Relaxed structures from a DFT study of B on As's site in AlAs (F-43m)

They can include metastable forms and reference structures, such as a clean host or a free molecule. Learned potentials proposed many of the starting structures, and made any amorphous part.

A periodic cell (Al27As26B, charge -2), relaxed in r2SCAN:
54
Lattice="-8.5181 0 8.5181 0 8.5181 8.5181 -8.5181 8.5181 0" pbc="T T T"
Al -5.674 2.846 2.842
Al -8.526 5.702 2.849
Al -11.334 8.507 2.852
As -7.079 7.14 4.221
As -9.905 9.962 4.226
As -4.254 4.272 4.262
Al -8.517 2.841 5.715
Al -5.705 5.689 5.674
Al -14.18 8.507 5.703
Al -8.527 8.508 5.654
Al -11.355 11.339 5.674
As -7.059 4.226 7.134
As -9.929 7.089 7.103
As -4.254 7.104 7.091
As -7.101 9.942 7.09
As -12.802 9.963 7.128
As -9.94 12.788 7.092
Al -11.32 2.841 8.517
Al -8.515 5.639 8.518
Al -14.183 5.704 8.506
Al -11.377 8.508 8.506
Al -5.675 8.521 8.514
Al -8.518 11.364 8.513
Al -11.352 14.207 8.54
Al -16.809 8.73 8.745
Al -14.396 11.141 8.724
As -7.094 7.096 9.937
As -9.941 9.94 9.933
As -4.252 9.94 9.942
B -15.617 9.964 9.934
As -12.805 12.747 9.901
As -7.096 12.787 9.935
As -9.903 15.656 9.922
As -9.901 4.227 9.974
As -12.809 7.139 9.954
Al -14.422 8.738 11.126
Al -16.827 11.142 11.152
Al -11.358 5.689 11.332
Al -8.514 8.521 11.358
Al -11.387 11.361 11.359
Al -14.192 14.158 11.357
As -12.817 9.912 12.734
As -15.65 12.748 12.743
As -9.94 7.107 12.779
As -7.09 9.94 12.785
As -9.932 12.767 12.777
As -12.778 15.604 12.774
Al -11.356 8.558 14.195
Al -14.191 11.363 14.162
Al -17.011 14.207 14.198
Al -11.353 14.184 14.198
As -12.775 12.768 15.619
As -15.632 15.656 15.649
As -9.892 9.908 15.66

A periodic cell (Al27As26B), relaxed in r2SCAN:
54
Lattice="-8.5181 0 8.5181 0 8.5181 8.5181 -8.5181 8.5181 0" pbc="T T T"
Al -5.676 2.845 2.847
Al -11.326 8.54 2.835
Al -8.518 5.694 2.854
As -7.08 7.115 4.242
As -9.874 9.959 4.214
As -4.254 4.263 4.263
Al -8.527 2.844 5.711
Al -2.834 2.864 5.685
Al -11.345 5.698 5.691
Al -5.687 5.689 5.69
Al -14.198 8.533 5.704
Al -8.497 8.537 5.667
As -7.086 4.231 7.142
As -9.932 7.124 7.103
As -4.253 7.093 7.103
As -7.081 9.949 7.103
As -9.929 12.776 7.107
As -12.826 9.954 7.159
Al -11.318 2.846 8.514
Al -14.18 5.693 8.521
Al -8.518 5.695 8.519
Al -11.371 8.534 8.537
Al -5.665 8.531 8.523
Al -8.506 11.362 8.529
Al -11.354 14.208 8.534
Al -16.836 8.7 8.705
Al -14.427 11.246 8.754
As -7.088 7.109 9.945
B -15.613 9.88 9.947
As -4.247 9.95 9.94
As -12.809 12.748 9.937
As -7.091 12.781 9.946
As -9.908 15.632 9.932
As -9.889 4.232 9.956
As -12.796 7.118 9.958
As -9.933 9.945 9.951
Al -16.784 11.253 11.137
Al -14.377 8.706 11.185
Al -11.346 5.692 11.351
Al -8.514 8.527 11.369
Al -11.375 11.364 11.378
Al -14.175 14.217 11.374
As -9.932 7.094 12.786
As -12.801 9.904 12.754
As -7.098 9.944 12.788
As -15.61 12.756 12.75
As -9.94 12.775 12.793
As -12.757 15.64 12.791
Al -11.35 8.543 14.205
Al -14.17 11.368 14.181
Al -17.017 14.208 14.2
As -12.757 12.776 15.62
As -15.619 15.629 15.645
As -9.896 9.897 15.658

A periodic cell (Al27As26B, atomic moments summing to 1 μB), relaxed in r2SCAN:
54
Lattice="-8.5181 0 8.5181 0 8.5181 8.5181 -8.5181 8.5181 0" pbc="T T T"
Al -5.68 2.847 2.836
Al -8.504 5.721 2.834
As -7.07 7.147 4.228
As -4.259 4.266 4.258
As -9.937 9.91 4.259
Al -8.517 2.857 5.673
Al -2.838 2.857 5.678
Al -5.688 5.685 5.682
Al -8.512 8.507 5.685
As -7.071 4.202 7.134
As -9.926 7.072 7.106
As -4.258 7.098 7.1
As -12.775 9.909 7.098
As -7.096 9.941 7.103
As -9.932 12.782 7.102
Al -11.356 2.853 8.518
Al -8.511 5.641 8.525
Al -14.193 5.718 8.523
Al -2.837 5.689 8.521
Al -11.348 8.506 8.522
Al -5.681 8.518 8.522
Al -8.51 11.364 8.524
Al -8.381 0.274 8.636
Al -14.338 11.126 8.632
As -7.098 7.087 9.937
As -9.933 9.941 9.939
As -4.263 9.939 9.937
As -12.819 12.715 9.909
As -7.093 12.791 9.936
As -9.891 15.673 9.916
As -9.9 4.202 9.965
As -12.806 7.146 9.961
B -15.602 9.923 9.961
Al -14.319 8.768 11.236
Al -16.914 11.132 11.221
Al -11.355 5.687 11.35
Al -14.205 14.159 11.348
Al -8.513 8.519 11.353
Al -11.358 11.371 11.357
Al -11.362 17.025 11.354
As -15.641 12.718 12.737
As -9.934 7.098 12.777
As -7.096 9.939 12.772
As -12.77 9.951 12.78
As -9.926 12.794 12.759
As -12.783 15.587 12.763
Al -8.509 5.689 14.197
Al -11.354 8.528 14.198
Al -14.194 11.37 14.195
Al -11.352 14.192 14.193
Al -14.192 17.024 14.184
As -9.935 9.955 15.612
As -12.781 12.791 15.621
As -15.632 15.671 15.653

A periodic cell (Al27As26B, charge -1, atomic moments summing to 0.5 μB), relaxed in r2SCAN:
54
Lattice="-8.5181 0 8.5181 0 8.5181 8.5181 -8.5181 8.5181 0" pbc="T T T"
Al -8.526 5.692 2.848
Al -11.333 8.514 2.834
As -7.083 7.119 4.231
As -9.884 9.954 4.207
As -4.262 4.259 4.254
Al -8.525 2.836 5.705
Al -2.837 2.849 5.676
Al -11.352 5.674 5.68
Al -5.692 5.684 5.68
Al -14.197 8.513 5.699
Al -8.514 8.513 5.658
As -7.084 4.233 7.131
As -9.94 7.106 7.096
As -4.259 7.101 7.097
As -7.095 9.942 7.09
As -12.826 9.954 7.148
As -9.934 12.779 7.101
Al -11.326 2.837 8.508
Al -14.184 5.691 8.508
Al -8.522 5.673 8.512
Al -11.376 8.515 8.522
Al -5.676 8.524 8.516
Al -8.509 11.357 8.519
Al -11.36 14.202 8.529
Al -16.836 8.698 8.706
Al -14.423 11.223 8.742
As -7.095 7.104 9.937
B -15.616 9.9 9.935
As -9.938 9.942 9.936
As -4.25 9.941 9.936
As -12.81 12.749 9.928
As -7.098 12.788 9.936
As -9.907 15.637 9.92
As -9.898 4.23 9.952
As -12.804 7.121 9.952
Al -16.801 11.223 11.135
Al -14.393 8.701 11.165
Al -11.354 5.683 11.343
Al -5.682 11.356 11.349
Al -8.514 8.524 11.358
Al -11.378 11.355 11.367
Al -14.185 14.195 11.365
As -12.809 9.906 12.74
As -15.623 12.752 12.745
As -9.935 7.1 12.774
As -7.095 9.942 12.783
As -9.938 12.769 12.781
As -12.766 15.625 12.783
Al -11.356 8.54 14.194
Al -14.181 11.356 14.171
Al -17.022 14.201 14.192
As -12.769 12.77 15.615
As -15.629 15.634 15.642
As -9.9 9.902 15.65

A periodic cell (Al64As63B, charge -2), relaxed in r2SCAN:
128
Lattice="-11.3574 0 11.3574 0 11.3574 11.3574 -11.3574 11.3574 0" pbc="T T T"
Al -5.665 2.83 2.834
Al -8.524 5.69 2.834
Al -11.364 8.555 2.844
Al -14.156 11.347 2.846
As -9.913 9.981 4.212
As -12.736 12.803 4.216
As -4.254 4.258 4.258
As -7.101 7.106 4.258
Al -8.542 8.545 5.649
Al -11.365 11.348 5.636
Al -8.524 2.83 5.693
Al -11.361 5.677 5.684
Al -5.682 5.676 5.676
Al -17.033 11.352 5.682
Al -14.171 14.175 5.652
As -7.099 4.258 7.103
As -9.932 7.098 7.098
As -4.26 7.101 7.097
As -12.775 9.938 7.096
As -7.102 9.939 7.091
As -15.617 12.783 7.099
As -9.94 12.774 7.075
As -12.778 15.616 7.093
Al -14.192 5.669 8.523
Al -8.539 5.65 8.544
Al -11.361 8.511 8.517
Al -5.683 8.522 8.52
Al -14.199 11.352 8.515
Al -8.526 11.361 8.505
Al -17.064 14.175 8.545
Al -11.351 14.188 8.504
Al -14.196 17.034 8.519
Al -11.359 2.837 8.567
Al -19.869 11.348 8.56
As -12.77 7.088 9.945
As -7.101 7.094 9.938
As -15.618 9.939 9.94
As -9.936 9.936 9.939
As -4.253 9.939 9.939
As -12.777 12.78 9.938
As -7.1 12.772 9.939
As -15.622 15.616 9.938
As -9.942 15.614 9.938
As -12.777 18.462 9.938
As -9.9 4.211 9.984
As -18.498 12.804 9.98
Al -14.149 2.837 11.356
Al -11.359 5.626 11.356
Al -17.032 5.677 11.354
Al -14.198 8.511 11.354
Al -8.525 8.503 11.365
Al -19.87 8.555 11.351
Al -17.077 11.349 11.351
Al -11.359 11.354 11.356
Al -5.666 11.361 11.364
Al -14.21 14.188 11.363
Al -8.516 14.197 11.355
Al -17.063 17.009 11.376
Al -11.352 17.048 11.363
Al -14.17 19.901 11.38
Al -22.491 11.57 11.583
Al -20.088 13.972 11.574
As -18.499 15.571 12.741
As -12.733 4.211 12.815
As -15.617 7.098 12.783
As -9.938 7.073 12.778
As -12.777 9.937 12.779
As -7.1 9.937 12.776
As -18.501 9.981 12.802
B -21.297 12.785 12.776
As -15.638 12.775 12.776
As -9.938 12.777 12.777
As -4.237 12.774 12.779
As -12.777 15.615 12.773
As -7.099 15.614 12.781
As -15.617 18.454 12.771
As -9.938 18.475 12.777
As -12.733 21.337 12.75
Al -20.101 11.573 13.97
Al -22.5 13.972 13.983
Al -14.17 5.651 14.177
Al -17.065 8.545 14.174
Al -11.35 8.503 14.19
Al -14.209 11.361 14.19
Al -8.517 11.354 14.199
Al -17.083 14.196 14.199
Al -11.359 14.197 14.199
Al -19.873 16.984 14.2
Al -14.2 17.035 14.2
Al -17.035 19.868 14.201
As -12.776 7.094 15.615
As -15.624 9.939 15.614
As -9.939 9.936 15.616
As -18.505 12.742 15.567
As -12.776 12.773 15.616
As -7.099 12.779 15.617
As -21.333 15.57 15.572
As -15.622 15.607 15.61
As -9.934 15.614 15.617
As -18.462 18.446 15.61
As -12.774 18.455 15.614
As -15.615 21.295 15.615
Al -14.194 8.522 17.033
Al -17.066 11.378 17.006
Al -11.35 11.361 17.049
Al -19.874 14.196 16.989
Al -14.2 14.196 17.04
Al -22.696 17.009 17.01
Al -17.04 17.027 17.033
Al -19.871 19.868 17.038
Al -14.197 19.87 17.037
As -12.775 9.939 18.462
As -15.618 12.768 18.455
As -9.936 12.774 18.479
As -18.463 15.606 18.451
As -12.77 15.606 18.462
As -15.616 18.446 18.456
As -21.301 18.455 18.455
As -18.458 21.296 18.459
Al -14.169 11.378 19.903
Al -17.033 14.196 19.873
Al -19.872 17.034 19.872
Al -22.693 19.901 19.903
Al -17.035 19.871 19.876
As -12.729 12.738 21.344
As -15.61 15.606 21.302
As -18.458 18.455 21.298
As -21.323 21.337 21.339

A periodic cell (Al64As63B, atomic moments summing to 1 μB), relaxed in r2SCAN:
128
Lattice="-11.3574 0 11.3574 0 11.3574 11.3574 -11.3574 11.3574 0" pbc="T T T"
Al -5.685 5.686 0.001
Al -2.815 5.644 2.833
Al -8.52 5.688 2.837
Al -11.346 8.566 2.833
As -9.906 9.993 4.219
As -12.758 12.754 4.243
As -4.258 4.249 4.258
As -7.098 7.104 4.259
Al -11.356 5.686 5.671
Al -5.68 5.68 5.677
Al -8.524 8.539 5.662
Al -2.836 8.511 5.676
Al -11.348 11.344 5.675
Al -5.681 11.358 5.677
Al -14.183 14.194 5.666
Al -11.351 17.002 5.655
As -7.098 4.249 7.098
As -9.932 7.09 7.103
As -4.259 7.094 7.099
As -12.774 9.926 7.102
As -7.097 9.932 7.099
As -15.615 12.762 7.099
As -9.933 12.775 7.098
As -12.775 15.607 7.1
Al -11.367 2.847 8.52
Al -8.526 5.645 8.54
Al -14.195 5.677 8.52
Al -2.837 5.681 8.52
Al -11.356 8.505 8.525
Al -5.682 8.511 8.522
Al -14.19 11.351 8.525
Al -8.519 11.353 8.518
Al -2.836 11.358 8.521
Al -17.049 14.193 8.531
Al -11.35 14.191 8.519
Al -5.683 14.196 8.522
Al -8.518 17.042 8.524
As -12.767 7.078 9.948
As -7.104 7.079 9.942
As -15.613 9.927 9.941
As -9.937 9.931 9.941
As -4.258 9.934 9.937
As -12.774 12.778 9.94
As -7.102 12.772 9.942
As -15.615 15.606 9.939
As -9.94 15.619 9.94
As -12.774 18.462 9.94
As -9.919 4.187 9.982
As -18.473 12.753 9.956
Al -14.192 2.845 11.349
Al -11.355 5.633 11.362
Al -14.191 8.506 11.359
Al -8.523 8.505 11.362
Al -2.814 8.546 11.362
Al -19.881 8.565 11.368
Al -17.041 11.345 11.367
Al -11.357 11.352 11.358
Al -5.678 11.353 11.359
Al -14.196 14.191 11.365
Al -8.519 14.198 11.358
Al -17.061 17 11.363
Al -11.351 17.047 11.363
Al -11.232 0.261 11.474
Al -20.024 13.968 11.482
As -12.729 4.183 12.797
As -15.612 7.09 12.783
As -9.939 7.073 12.776
As -12.773 9.93 12.778
As -7.101 9.93 12.776
As -18.498 9.995 12.808
B -21.282 12.74 12.793
As -15.618 12.776 12.782
As -9.938 12.775 12.777
As -4.259 12.776 12.772
As -18.512 15.536 12.756
As -12.774 15.619 12.775
As -7.101 15.617 12.778
As -15.618 18.45 12.771
As -9.936 18.473 12.779
As -12.726 21.363 12.751
Al -19.997 11.601 14.08
Al -22.583 13.968 14.055
Al -17.055 8.54 14.191
Al -11.352 8.505 14.192
Al -14.198 11.352 14.195
Al -8.519 11.352 14.196
Al -17.044 14.2 14.204
Al -11.357 14.198 14.196
Al -5.679 14.191 14.191
Al -19.882 16.99 14.191
Al -14.188 17.044 14.196
Al -17.042 19.863 14.195
Al -14.193 22.706 14.191
As -12.772 7.08 15.612
As -15.616 9.933 15.618
As -9.939 9.931 15.614
As -18.452 12.775 15.619
As -12.773 12.771 15.611
As -7.101 12.776 15.614
As -21.316 15.538 15.565
As -15.609 15.622 15.613
As -9.935 15.618 15.613
As -18.467 18.434 15.605
As -12.766 18.474 15.605
As -15.62 21.284 15.612
Al -11.356 11.354 17.037
Al -5.684 11.352 17.03
Al -19.867 14.2 17.029
Al -14.193 14.196 17.03
Al -8.524 14.191 17.036
Al -17.038 17.033 17.032
Al -19.877 19.863 17.029
Al -14.196 19.873 17.035
As -12.778 15.624 18.445
As -18.458 21.283 18.449
As -12.777 9.933 18.458
As -15.615 12.781 18.456
As -9.942 12.775 18.456
As -18.456 15.621 18.46
As -21.301 18.449 18.454
As -15.617 18.45 18.455
Al -22.708 19.902 19.899
Al -17.037 19.872 19.876
Al -19.879 22.704 19.877
As -12.778 12.779 21.293
As -15.624 15.622 21.295
As -18.466 18.473 21.305
As -21.318 21.361 21.343

A periodic cell (Al64As63B, charge -1, atomic moments summing to 0.5 μB), relaxed in r2SCAN:
128
Lattice="-11.3574 0 11.3574 0 11.3574 11.3574 -11.3574 11.3574 0" pbc="T T T"
Al -5.675 5.673 0
Al -11.362 8.537 2.844
Al -5.699 8.53 2.832
Al -14.155 11.352 2.827
As -9.916 9.954 4.228
As -12.688 12.794 4.174
As -4.25 4.25 4.254
As -7.097 7.09 4.261
Al -11.349 11.348 5.644
Al -14.153 14.185 5.637
Al -5.676 5.67 5.681
Al -14.196 8.518 5.678
Al -8.526 8.527 5.663
Al -17.034 11.353 5.679
As -7.104 4.251 7.107
As -9.936 7.092 7.103
As -4.26 7.097 7.099
As -12.776 9.945 7.092
As -7.101 9.935 7.098
As -15.617 12.781 7.099
As -9.934 12.773 7.083
As -12.772 15.609 7.092
Al -8.532 5.654 8.543
Al -17.037 8.518 8.52
Al -11.358 8.519 8.513
Al -5.681 8.517 8.521
Al -14.2 11.353 8.52
Al -8.521 11.358 8.513
Al -11.35 14.184 8.509
Al -5.675 14.195 8.518
Al -14.201 17.027 8.517
Al -8.515 17.033 8.517
Al -11.351 19.884 8.535
Al -11.372 2.83 8.553
Al -19.886 11.349 8.556
Al -17.08 14.185 8.562
As -12.783 7.108 9.934
As -7.102 7.09 9.941
As -15.63 9.948 9.945
As -9.937 9.937 9.94
As -4.257 9.935 9.941
As -12.779 12.778 9.938
As -7.101 12.776 9.941
As -15.627 15.608 9.945
As -9.942 15.613 9.936
As -12.779 18.448 9.937
As -9.936 4.228 9.979
As -18.545 12.794 10.025
Al -14.158 2.829 11.346
Al -11.371 5.669 11.347
Al -19.87 8.537 11.354
Al -14.203 8.521 11.357
Al -8.522 8.51 11.362
Al -17.078 11.351 11.371
Al -11.358 11.356 11.357
Al -5.672 11.359 11.361
Al -14.208 14.184 11.366
Al -8.518 14.198 11.357
Al -17.065 17.009 11.372
Al -11.353 17.039 11.363
Al -14.177 19.887 11.366
Al -22.523 11.517 11.532
Al -20.126 14.074 11.591
As -12.728 4.22 12.787
As -15.612 7.093 12.78
As -9.938 7.088 12.777
As -12.776 9.938 12.778
As -7.1 9.938 12.777
As -18.497 9.961 12.805
B -21.296 12.701 12.778
As -15.635 12.774 12.784
As -9.938 12.777 12.777
As -4.242 12.775 12.773
As -18.506 15.578 12.772
As -12.78 15.612 12.773
As -7.097 15.612 12.782
As -15.621 18.449 12.776
As -9.938 18.465 12.777
As -12.737 21.318 12.751
Al -20.067 11.518 14.024
Al -22.463 14.075 13.966
Al -14.169 5.653 14.184
Al -11.353 8.511 14.193
Al -14.203 11.359 14.195
Al -8.517 11.356 14.198
Al -17.074 14.187 14.211
Al -11.358 14.198 14.197
Al -5.668 14.185 14.19
Al -19.863 17.028 14.209
Al -14.2 17.03 14.2
Al -8.523 17.039 14.192
Al -17.029 19.879 14.199
As -12.774 7.091 15.614
As -15.619 9.936 15.615
As -9.938 9.938 15.616
As -18.496 12.735 15.58
As -12.775 12.777 15.615
As -7.098 12.778 15.618
As -21.296 15.586 15.579
As -15.624 15.608 15.614
As -9.934 15.612 15.619
As -18.45 18.465 15.622
As -12.779 18.453 15.617
As -15.603 21.306 15.611
Al -14.195 8.518 17.034
Al -17.056 11.366 17.018
Al -11.354 11.359 17.043
Al -19.861 14.188 17.006
Al -14.2 14.194 17.039
Al -8.526 14.185 17.047
Al -22.702 17.013 17.012
Al -17.036 17.032 17.037
Al -11.36 17.031 17.04
Al -19.873 19.878 17.042
As -12.775 9.935 18.457
As -15.617 12.77 18.458
As -9.943 12.774 18.474
As -18.457 15.611 18.454
As -12.775 15.609 18.461
As -21.297 18.45 18.452
As -15.616 18.455 18.458
As -18.458 21.304 18.465
Al -14.177 11.364 19.896
Al -14.195 17.03 19.878
As -12.738 12.733 21.334
As -15.609 15.609 21.301
As -18.453 18.453 21.296
As -21.318 21.31 21.327

A periodic cell (Al27As26B, net moment 2 μB), relaxed in HSE06:
54
Lattice="-8.5181 0 8.5181 0 8.5181 8.5181 -8.5181 8.5181 0" pbc="T T T"
Al -8.503 5.732 2.837
As -7.055 7.147 4.234
As -9.909 9.901 4.239
As -4.259 4.257 4.253
Al -2.836 2.858 5.676
Al -11.358 5.684 5.681
Al -5.676 5.676 5.678
Al -8.499 8.49 5.689
Al -2.836 8.506 5.679
As -7.079 4.213 7.121
As -9.926 7.082 7.111
As -4.261 7.095 7.101
As -12.797 9.903 7.118
As -7.092 9.941 7.097
As -9.93 12.775 7.103
Al -8.513 5.637 8.519
Al -14.201 5.736 8.533
Al -2.837 5.68 8.515
Al -11.348 8.496 8.534
Al -5.683 8.51 8.524
Al -8.5 11.356 8.528
Al -8.42 0.247 8.604
Al -14.333 11.199 8.619
As -7.097 7.076 9.934
As -9.93 9.941 9.936
As -4.259 9.945 9.931
As -12.812 12.713 9.921
As -7.097 12.811 9.938
As -9.9 15.677 9.908
As -9.901 4.202 9.955
As -12.801 7.152 9.978
B -15.591 9.88 9.953
Al -16.914 11.191 11.229
Al -8.508 8.509 11.348
Al -2.849 8.503 11.345
Al -14.295 8.737 11.273
Al -5.687 11.358 11.344
Al -11.352 5.675 11.356
Al -11.345 11.362 11.368
Al -14.199 14.157 11.35
As -15.63 12.717 12.743
As -9.931 7.096 12.772
As -12.765 9.945 12.785
As -7.1 9.944 12.77
As -9.926 12.815 12.762
As -12.788 15.599 12.762
Al -8.517 5.68 14.195
Al -5.689 8.5 14.183
Al -14.179 11.366 14.205
Al -8.525 11.373 14.184
As -9.946 9.958 15.606
As -12.795 12.817 15.633
As -15.645 15.675 15.649
Al -11.366 11.374 17.025

A periodic cell (Al27As26B, charge -2), relaxed in HSE06:
54
Lattice="-8.5181 0 8.5181 0 8.5181 8.5181 -8.5181 8.5181 0" pbc="T T T"
Al -11.317 8.502 2.849
Al -8.531 5.716 2.854
As -7.061 7.141 4.218
As -9.909 9.975 4.23
As -4.26 4.272 4.254
Al -8.528 8.502 5.639
Al -8.52 2.845 5.729
Al -5.702 5.687 5.677
Al -14.184 8.502 5.716
Al -11.356 11.35 5.679
As -7.046 4.224 7.138
As -9.929 7.094 7.102
As -4.255 7.11 7.093
As -7.097 9.94 7.075
As -12.802 9.972 7.126
As -9.931 12.791 7.099
Al -11.307 2.846 8.513
Al -8.521 5.63 8.511
Al -14.179 5.714 8.503
Al -11.389 8.502 8.505
Al -5.68 8.522 8.521
Al -8.511 11.356 8.52
Al -11.358 14.204 8.54
Al -16.809 8.735 8.744
Al -14.395 11.139 8.723
As -7.096 7.079 9.937
As -9.954 9.941 9.935
As -4.236 9.939 9.939
B -15.617 9.966 9.934
As -12.813 12.743 9.893
As -7.098 12.805 9.937
As -9.897 15.656 9.9
As -9.896 4.225 9.986
As -12.815 7.142 9.97
Al -14.422 8.74 11.127
Al -16.83 11.138 11.153
Al -11.356 5.688 11.33
Al -8.511 8.521 11.354
Al -11.399 11.366 11.365
Al -5.68 11.356 11.352
Al -14.186 14.152 11.366
As -12.819 9.9 12.73
As -15.659 12.743 12.736
As -9.939 7.108 12.779
As -7.094 9.94 12.798
As -9.929 12.763 12.776
As -12.776 15.615 12.774
Al -14.187 11.366 14.149
Al -11.356 8.558 14.194
Al -17.007 14.205 14.193
Al -11.353 14.184 14.197
As -12.776 12.764 15.62
As -9.893 9.895 15.661
As -15.649 15.656 15.657

A periodic cell (Al27As26B, charge -1, net moment 1 μB), relaxed in HSE06:
54
Lattice="-8.5181 0 8.5181 0 8.5181 8.5181 -8.5181 8.5181 0" pbc="T T T"
Al -8.523 5.693 2.845
Al -11.319 8.52 2.83
As -7.077 7.117 4.232
As -9.87 9.967 4.196
As -4.256 4.261 4.26
Al -8.509 8.518 5.648
Al -8.529 2.836 5.707
Al -2.835 2.843 5.674
Al -11.35 5.683 5.678
Al -5.692 5.679 5.681
Al -14.194 8.516 5.706
As -7.086 4.239 7.131
As -9.941 7.126 7.092
As -4.252 7.094 7.092
As -7.089 9.943 7.085
As -9.938 12.776 7.096
As -12.834 9.967 7.157
Al -11.316 2.837 8.504
Al -14.182 5.692 8.508
Al -8.528 5.683 8.503
Al -11.387 8.518 8.523
Al -5.671 8.52 8.513
Al -8.512 11.352 8.516
Al -11.357 14.196 8.529
Al -16.846 8.672 8.687
Al -14.424 11.252 8.738
As -9.894 4.24 9.95
As -7.095 7.103 9.938
B -15.619 9.873 9.939
As -9.945 9.942 9.938
As -4.242 9.943 9.931
As -12.81 12.755 9.926
As -7.094 12.782 9.935
As -9.907 15.637 9.914
As -12.8 7.119 9.958
Al -16.792 11.253 11.13
Al -14.376 8.675 11.182
Al -11.352 5.677 11.342
Al -8.518 8.523 11.361
Al -11.386 11.353 11.37
Al -5.674 11.352 11.354
Al -14.175 14.203 11.37
As -12.808 9.898 12.743
As -15.619 12.762 12.742
As -9.938 7.093 12.778
As -7.095 9.942 12.787
As -9.938 12.772 12.777
As -12.761 15.644 12.78
Al -11.352 8.537 14.195
Al -14.175 11.358 14.165
Al -17.021 14.194 14.192
As -9.898 9.896 15.649
As -12.765 12.772 15.614
As -15.63 15.631 15.635

A periodic cell (Al27As26B), relaxed in HSE06:
54
Lattice="-8.5181 0 8.5181 0 8.5181 8.5181 -8.5181 8.5181 0" pbc="T T T"
Al -11.319 8.53 2.819
Al -8.516 5.685 2.852
As -9.839 9.952 4.18
As -4.257 4.246 4.259
As -7.075 7.101 4.252
Al -8.534 2.839 5.709
Al -2.832 2.872 5.685
Al -11.348 5.692 5.688
Al -5.668 5.68 5.692
Al -14.212 8.53 5.71
Al -8.486 8.527 5.665
As -7.105 4.258 7.135
As -4.256 7.101 7.11
As -9.95 7.151 7.091
As -7.079 9.951 7.095
As -9.925 12.763 7.111
As -12.859 9.954 7.195
Al -11.318 2.837 8.505
Al -14.18 5.686 8.521
Al -8.533 5.722 8.507
Al -5.67 8.53 8.527
Al -8.501 11.345 8.535
Al -11.355 14.199 8.52
Al -11.377 8.53 8.554
Al -16.87 8.649 8.663
Al -14.45 11.347 8.773
As -9.891 4.251 9.938
As -7.091 7.113 9.947
B -15.61 9.793 9.945
As -4.237 9.952 9.934
As -7.09 12.783 9.944
As -9.911 15.621 9.924
As -12.789 7.106 9.965
As -9.942 9.953 9.957
As -12.807 12.772 9.959
Al -16.763 11.343 11.119
Al -14.345 8.65 11.227
Al -11.344 5.68 11.367
Al -8.51 8.532 11.366
Al -5.679 11.345 11.354
Al -11.377 11.356 11.388
Al -14.165 14.245 11.389
As -9.926 7.1 12.779
As -12.797 9.9 12.76
As -7.1 9.953 12.796
As -15.591 12.776 12.756
As -9.939 12.783 12.79
As -12.746 15.67 12.803
Al -8.515 5.681 14.197
Al -11.349 8.526 14.204
Al -14.163 11.356 14.184
As -9.9 9.897 15.65
As -12.757 12.781 15.62
As -15.623 15.616 15.636

A periodic cell (Al27As26B, net moment 2 μB), relaxed in DD-RSH-CAM:
54
Lattice="-8.5181 0 8.5181 0 8.5181 8.5181 -8.5181 8.5181 0" pbc="T T T"
Al -8.503 5.732 2.836
As -7.055 7.148 4.234
As -9.912 9.903 4.24
As -4.259 4.259 4.253
Al -2.837 2.858 5.677
Al -11.358 5.683 5.681
Al -5.677 5.676 5.678
Al -8.5 8.491 5.689
Al -2.835 8.507 5.679
As -7.078 4.212 7.122
As -9.926 7.081 7.111
As -4.261 7.095 7.101
As -12.795 9.904 7.117
As -7.092 9.941 7.098
As -9.931 12.777 7.103
Al -8.513 5.636 8.52
Al -14.202 5.736 8.533
Al -2.837 5.68 8.516
Al -11.348 8.497 8.533
Al -5.683 8.51 8.524
Al -8.501 11.357 8.528
Al -8.417 0.248 8.606
Al -14.333 11.194 8.62
As -7.097 7.077 9.934
As -9.93 9.942 9.936
As -4.26 9.944 9.932
As -12.813 12.713 9.919
As -7.096 12.81 9.937
As -9.899 15.678 9.908
As -9.901 4.202 9.956
As -12.801 7.153 9.978
B -15.591 9.882 9.954
Al -16.915 11.187 11.229
Al -8.508 8.509 11.348
Al -2.848 8.503 11.346
Al -14.295 8.738 11.271
Al -5.687 11.359 11.345
Al -14.2 14.156 11.35
Al -11.352 5.676 11.355
Al -11.345 11.363 11.367
As -15.632 12.717 12.742
As -9.932 7.096 12.772
As -12.765 9.945 12.785
As -7.1 9.944 12.77
As -9.926 12.814 12.761
As -12.788 15.598 12.762
Al -8.516 5.68 14.195
Al -5.688 8.5 14.183
Al -14.181 11.366 14.205
Al -8.525 11.373 14.184
As -9.946 9.958 15.606
As -12.795 12.816 15.632
As -15.646 15.676 15.649
Al -11.366 11.374 17.026

A periodic cell (Al27As26B, charge -2), relaxed in DD-RSH-CAM:
54
Lattice="-8.5181 0 8.5181 0 8.5181 8.5181 -8.5181 8.5181 0" pbc="T T T"
Al -11.317 8.501 2.849
Al -8.531 5.716 2.855
As -7.06 7.141 4.217
As -9.909 9.975 4.23
As -4.26 4.272 4.254
Al -8.528 8.502 5.639
Al -8.52 2.845 5.73
Al -5.702 5.687 5.677
Al -14.183 8.501 5.716
Al -11.356 11.351 5.679
As -7.045 4.224 7.138
As -9.929 7.094 7.102
As -4.255 7.11 7.093
As -7.097 9.94 7.074
As -12.802 9.973 7.126
As -9.931 12.792 7.099
Al -11.306 2.846 8.513
Al -8.521 5.629 8.511
Al -14.178 5.714 8.503
Al -11.389 8.502 8.505
Al -5.68 8.522 8.521
Al -8.511 11.356 8.52
Al -11.358 14.204 8.54
Al -16.809 8.734 8.744
Al -14.394 11.139 8.722
As -7.096 7.079 9.937
As -9.955 9.941 9.936
As -4.235 9.94 9.938
B -15.617 9.967 9.933
As -12.813 12.743 9.892
As -7.098 12.806 9.937
As -9.896 15.656 9.899
As -9.896 4.225 9.988
As -12.815 7.143 9.971
Al -14.422 8.739 11.127
Al -16.831 11.138 11.154
Al -11.356 5.689 11.33
Al -8.511 8.521 11.354
Al -11.399 11.365 11.365
Al -5.68 11.356 11.352
Al -14.186 14.152 11.365
As -12.82 9.899 12.729
As -15.66 12.743 12.735
As -9.939 7.109 12.779
As -7.094 9.941 12.798
As -9.929 12.763 12.776
As -12.777 15.615 12.774
Al -14.187 11.366 14.149
Al -11.356 8.558 14.194
Al -17.008 14.205 14.193
Al -11.353 14.184 14.197
As -12.776 12.763 15.62
As -9.892 9.894 15.662
As -15.65 15.657 15.657
